Relaxed structures: Bi2Se3O10

In Bi2Se3O10, one Bi atom in 4 was replaced by Mg or Co. All runs used one cell of 30 atoms, in which the atoms and the lattice relaxed.

Mg substituting for Bi in Bi2Se3O10 (C2/c), 1 in 4, spin-polarized, relaxed in HSE06:
30
Lattice="-0.1644 7.8745 0.0025 -3.1036 0.0683 7.4464 7.9962 -4.1069 0.0189" pbc="T T T"
Se 5.517 0.605 0.079
O 3.164 4.695 0.128
O 7.44 -2.345 0.665
O 2.465 2.215 0.853
Bi 2.49 -1.271 1.218
O 5.777 3.592 1.53
O 4.704 0.881 1.569
Se -0.739 0.728 1.906
O 1.303 4.845 2.007
O 0.58 -0.207 2.137
Bi 3.947 2.543 2.813
O 3.783 -1.762 2.963
O -0.981 1.53 3.307
Se 0.531 4.433 3.489
O 3.267 0.687 3.77
O 1.423 3.053 3.904
Se 4.41 -0.582 3.995
O 5.847 2.113 4.137
O 1.141 5.583 4.558
Mg 0.299 1.613 4.92
O 4.327 3.842 5.26
O 3.907 -1.1 5.531
Se -2.292 7.098 5.514
O -0.837 3.114 5.743
O -0.809 0.13 5.803
Bi 2.631 -2.637 6.325
O 1.611 1.615 6.433
O -2.446 6.118 6.814
O 1.698 -0.888 7.311
Se -1.064 3.53 7.312

Mg substituting for Bi in Bi2Se3O10 (C2/c), 1 in 4, spin-polarized, relaxed in PBEsol:
30
Lattice="-0.0982 7.7208 0.0243 -2.9551 0.0643 7.3338 7.7649 -3.964 0.0809" pbc="T T T"
Se 5.496 0.573 0.107
O 3.126 4.628 0.201
O 7.332 -2.163 0.654
O 2.599 2.098 0.878
Bi 2.397 -1.191 1.209
O 5.639 3.695 1.517
O 4.911 0.942 1.665
Se -0.722 0.845 1.906
O 1.129 4.797 1.969
O 0.575 -0.082 2.357
Bi 3.771 2.63 2.8
O 3.696 -1.814 2.936
O -1.033 1.717 3.278
Se 0.495 4.346 3.518
O 3.104 0.668 3.615
O 1.529 2.97 3.811
Se 4.307 -0.571 3.948
O 5.764 1.986 4.186
O 1.163 5.504 4.566
Mg 0.447 1.492 4.784
O 4.298 3.888 5.15
Se -2.131 6.923 5.445
O 3.774 -1.011 5.518
O -0.659 0.064 5.723
O -0.581 3.01 5.674
O 1.766 1.677 6.37
Bi 2.455 5.036 6.353
O -2.408 6.064 6.838
Se -0.996 3.422 7.243
O 1.663 -0.861 7.289

Mg substituting for Bi in Bi2Se3O10 (C2/c), 1 in 4, spin-polarized, relaxed in r2SCAN:
30
Lattice="-0.1211 7.6981 0.0254 -3.0691 0.0722 7.4318 7.836 -3.9742 -0.0142" pbc="T T T"
Se 5.492 0.599 0.114
O 3.126 4.6 0.129
O 7.353 -2.23 0.613
O 2.511 2.1 0.834
Bi 2.448 -1.186 1.179
O 5.647 3.593 1.466
O 4.721 0.898 1.61
Se -0.745 0.745 1.917
O 1.269 4.741 1.992
O 0.539 -0.223 2.248
Bi 3.762 2.618 2.78
O 3.703 -1.759 2.951
O -1.016 1.571 3.311
Se 0.488 4.357 3.478
O 3.104 0.705 3.689
O 1.449 2.981 3.878
Se 4.292 -0.539 3.983
O 5.745 2.061 4.119
O 1.092 5.509 4.56
Mg 0.374 1.523 4.872
O 4.288 3.902 5.168
O 3.758 -1.014 5.53
Se -2.22 6.944 5.508
O -0.732 3.01 5.712
O -0.729 0.087 5.801
Bi 2.403 5.051 6.335
O 1.67 1.672 6.442
O -2.482 6.031 6.853
O 1.639 -0.859 7.316
Se -1.098 3.429 7.271

Mg substituting for Bi in Bi2Se3O10 (C2/c), 1 in 4, spin-polarized, relaxed in r2SCAN+rVV10:
30
Lattice="-0.1151 7.5441 -0.0043 -3.0195 0.0414 7.3534 7.7269 -3.8902 0.0096" pbc="T T T"
Se 5.46 0.561 0.106
O 3.094 4.469 0.212
O 7.248 -2.133 0.623
O 2.469 1.979 0.822
Bi 2.394 -1.117 1.195
O 5.669 3.439 1.417
O 4.702 0.853 1.605
Se -0.738 0.79 1.924
O 1.052 4.728 1.913
O 0.609 -0.026 2.418
Bi 3.708 2.599 2.721
O 3.619 -1.788 2.931
O -1.129 1.615 3.289
Se 0.4 4.266 3.427
O 3.062 0.686 3.665
O 1.45 2.922 3.757
Se 4.246 -0.567 3.959
O 5.711 1.969 4.047
O 1.027 5.411 4.511
Mg 0.469 1.393 4.714
O 4.247 3.811 5.068
Se -2.157 6.769 5.406
O 3.707 -1.034 5.501
O -0.606 2.91 5.635
O -0.677 0.067 5.739
Bi 2.336 4.846 6.242
O 1.713 1.635 6.357
O -2.45 5.877 6.759
O 1.605 -0.893 7.229
Se -1.082 3.286 7.177

Co substituting for Bi in Bi2Se3O10 (C2/c), 1 in 4, spin-polarized, relaxed in HSE06:
30
Lattice="-0.2731 7.9165 0.0451 -3.213 0.1488 7.4078 8.1044 -4.2364 -0.0972" pbc="T T T"
O 3.048 4.672 0.184
O 7.509 -2.323 0.726
O 2.515 2.191 0.802
Bi 2.536 -1.406 1.142
O 4.908 0.874 1.394
O 5.75 3.596 1.437
Se -0.736 0.74 1.949
O 1.134 4.846 2.038
O 0.556 -0.215 2.097
Bi 3.907 2.466 2.543
O 3.903 -1.895 2.867
O -1.012 1.416 3.446
O 3.289 0.565 3.495
Se 0.335 4.476 3.494
Se 4.428 -0.657 3.881
O 1.19 3.04 3.885
O 5.812 2.157 4.084
O 1.013 5.593 4.555
Co 0.132 1.746 4.972
O 4.239 3.905 5.227
O 3.84 -1.107 5.416
Se -2.509 7.263 5.556
O -0.816 3.187 5.715
O -0.908 0.253 5.883
O 1.55 1.576 6.165
Bi 2.325 5.253 6.28
O -2.669 6.269 6.845
O 1.638 -0.887 7.169
Se 2.391 0.642 7.306
Se -1.343 3.585 7.288

Co substituting for Bi in Bi2Se3O10 (C2/c), 1 in 4, spin-polarized, relaxed in PBEsol:
30
Lattice="-0.234 7.6227 0.0429 -3.0684 0.1304 7.3579 7.9135 -4.046 -0.015" pbc="T T T"
Se 5.556 0.532 0.03
O 3.052 4.489 0.2
O 7.381 -2.18 0.662
O 2.413 2.021 0.863
Bi 2.556 -1.207 1.186
O 5.58 3.537 1.425
O 4.831 0.827 1.558
Se -0.74 0.782 1.928
O 1.137 4.65 1.998
O 0.517 -0.236 2.17
Bi 3.748 2.494 2.635
O 3.816 -1.907 2.901
O -1.045 1.573 3.366
O 3.122 0.543 3.515
Se 0.359 4.28 3.485
Se 4.363 -0.625 3.91
O 1.336 2.845 3.893
O 5.748 1.968 4.056
O 1.016 5.399 4.563
Co 0.268 1.686 5.009
O 4.302 3.857 5.165
Se -2.294 6.937 5.444
O 3.815 -1.035 5.484
O -0.603 0.117 5.705
O -0.844 2.997 5.675
O 1.674 1.732 6.315
Bi 2.344 4.953 6.344
O -2.5 6.028 6.81
O 1.641 -0.851 7.193
Se -1.297 3.445 7.314

Co substituting for Bi in Bi2Se3O10 (C2/c), 1 in 4, spin-polarized, relaxed in r2SCAN:
30
Lattice="-0.2246 7.6197 0.0382 -3.1376 0.1196 7.4054 7.9771 -4.0324 -0.0573" pbc="T T T"
Se 5.601 0.537 0.021
O 3.061 4.468 0.185
O 7.42 -2.188 0.661
O 2.434 2.005 0.814
Bi 2.553 -1.239 1.178
O 5.656 3.508 1.405
O 4.848 0.834 1.528
Se -0.757 0.755 1.945
O 1.172 4.647 2.036
O 0.508 -0.241 2.18
Bi 3.792 2.487 2.564
O 3.815 -1.878 2.913
O -1.074 1.527 3.377
O 3.157 0.576 3.519
Se 0.345 4.303 3.484
Se 4.355 -0.613 3.926
O 1.281 2.861 3.923
O 5.759 2.026 4.043
O 0.98 5.404 4.579
Co 0.256 1.651 5
O 4.386 3.943 5.202
O 3.762 -1.018 5.474
Se -2.325 6.96 5.472
O -0.635 0.105 5.719
O -0.887 2.966 5.689
O 1.67 1.693 6.34
Bi 2.339 4.973 6.334
O -2.534 6.041 6.815
O 1.639 -0.86 7.229
Se -1.329 3.404 7.297

Co substituting for Bi in Bi2Se3O10 (C2/c), 1 in 4, spin-polarized, relaxed in r2SCAN+rVV10:
30
Lattice="-0.2136 7.5049 0.0316 -3.0986 0.1085 7.3602 7.8618 -3.9637 -0.059" pbc="T T T"
Se 5.57 0.531 0.048
O 3.033 4.401 0.169
O 7.323 -2.125 0.658
O 2.384 1.949 0.795
Bi 2.537 -1.165 1.171
O 5.569 3.455 1.365
O 4.787 0.816 1.542
Se -0.753 0.751 1.94
O 1.143 4.582 1.992
O 0.502 -0.251 2.201
Bi 3.701 2.49 2.55
O 3.764 -1.875 2.896
O -1.085 1.51 3.373
Se 0.313 4.242 3.433
O 3.078 0.565 3.494
Se 4.3 -0.602 3.911
O 1.286 2.815 3.879
O 5.694 1.976 3.996
O 0.935 5.347 4.533
Co 0.293 1.606 4.969
O 4.332 3.905 5.133
Se -2.281 6.837 5.427
O 3.707 -0.999 5.455
O -0.885 2.908 5.628
O -0.595 0.075 5.703
O 1.695 1.691 6.315
Bi 2.281 4.851 6.279
O -2.528 5.934 6.774
O 1.619 -0.857 7.19
Se -1.336 3.347 7.232
